Relaxed structures: Cd4HfSnO8

Hydrostatic pressure was applied to Cd4HfSnO8. The atoms and the lattice relaxed at each pressure.

Cd4HfSnO8 (P2/m), relaxed in r2SCAN (VASP):
{"group": "P2/m", "cell": {"a": 5.571, "b": 3.208, "c": 10.088, "beta": 90.9}, "sites": [["Cd", "2n", 0.0544, 0.5, 0.6801], ["Cd", "2n", 0.4461, 0.5, 0.1754], ["Hf", "1g", 0.5, 0, 0.5], ["O", "2m", 0.1421, 0, 0.1895], ["O", "2m", 0.3576, 0, 0.6899], ["O", "2n", 0.2331, 0.5, 0.9592], ["O", "2n", 0.2707, 0.5, 0.4551], ["Sn", "1a", 0, 0, 0]]}

Cd4HfSnO8 (P2/m), at 2.5 GPa, relaxed in r2SCAN (VASP):
{"group": "P2/m", "cell": {"a": 5.554, "b": 3.196, "c": 9.999, "beta": 90.81}, "sites": [["Cd", "2n", 0.0562, 0.5, 0.6795], ["Cd", "2n", 0.4444, 0.5, 0.1752], ["Hf", "1g", 0.5, 0, 0.5], ["O", "2m", 0.1406, 0, 0.1907], ["O", "2m", 0.3595, 0, 0.6913], ["O", "2n", 0.2338, 0.5, 0.9594], ["O", "2n", 0.2693, 0.5, 0.456], ["Sn", "1a", 0, 0, 0]]}

Cd4HfSnO8 (P2/m), at 2.5 GPa, relaxed in PBE (VASP):
{"group": "P2/m", "cell": {"a": 5.592, "b": 3.224, "c": 10.179, "beta": 91.03}, "sites": [["Cd", "2n", 0.0537, 0.5, 0.6797], ["Cd", "2n", 0.4469, 0.5, 0.1752], ["Hf", "1g", 0.5, 0, 0.5], ["O", "2m", 0.1421, 0, 0.19], ["O", "2m", 0.3575, 0, 0.6894], ["O", "2n", 0.2353, 0.5, 0.9603], ["O", "2n", 0.2708, 0.5, 0.4552], ["Sn", "1a", 0, 0, 0]]}

Cd4HfSnO8 (P2/m), at 5 GPa, relaxed in r2SCAN (VASP):
{"group": "P2/m", "cell": {"a": 5.538, "b": 3.184, "c": 9.917, "beta": 90.74}, "sites": [["Cd", "2n", 0.0575, 0.5, 0.6791], ["Cd", "2n", 0.4432, 0.5, 0.1751], ["Hf", "1g", 0.5, 0, 0.5], ["O", "2m", 0.1399, 0, 0.1917], ["O", "2m", 0.3604, 0, 0.6925], ["O", "2n", 0.2341, 0.5, 0.9593], ["O", "2n", 0.2684, 0.5, 0.4564], ["Sn", "1a", 0, 0, 0]]}

Cd4HfSnO8 (P2/m), at 5 GPa, relaxed in PBE (VASP):
{"group": "P2/m", "cell": {"a": 5.574, "b": 3.211, "c": 10.081, "beta": 90.93}, "sites": [["Cd", "2n", 0.0556, 0.5, 0.6791], ["Cd", "2n", 0.4452, 0.5, 0.175], ["Hf", "1g", 0.5, 0, 0.5], ["O", "2m", 0.1405, 0, 0.1913], ["O", "2m", 0.3595, 0, 0.6909], ["O", "2n", 0.2358, 0.5, 0.9604], ["O", "2n", 0.2693, 0.5, 0.4561], ["Sn", "1a", 0, 0, 0]]}

Cd4HfSnO8 (P2/m), at 7.5 GPa, relaxed in r2SCAN (VASP):
{"group": "P2/m", "cell": {"a": 5.523, "b": 3.173, "c": 9.841, "beta": 90.69}, "sites": [["Cd", "2n", 0.0585, 0.5, 0.6789], ["Cd", "2n", 0.4422, 0.5, 0.175], ["Hf", "1g", 0.5, 0, 0.5], ["O", "2m", 0.1395, 0, 0.1926], ["O", "2m", 0.3609, 0, 0.6935], ["O", "2n", 0.2343, 0.5, 0.959], ["O", "2n", 0.2677, 0.5, 0.4566], ["Sn", "1a", 0, 0, 0]]}

Cd4HfSnO8 (P2/m), at 7.5 GPa, relaxed in PBE (VASP):
{"group": "P2/m", "cell": {"a": 5.558, "b": 3.198, "c": 9.992, "beta": 90.85}, "sites": [["Cd", "2n", 0.0571, 0.5, 0.6787], ["Cd", "2n", 0.4437, 0.5, 0.1749], ["Hf", "1g", 0.5, 0, 0.5], ["O", "2m", 0.1396, 0, 0.1924], ["O", "2m", 0.3607, 0, 0.6922], ["O", "2n", 0.2362, 0.5, 0.9602], ["O", "2n", 0.2683, 0.5, 0.4566], ["Sn", "1a", 0, 0, 0]]}
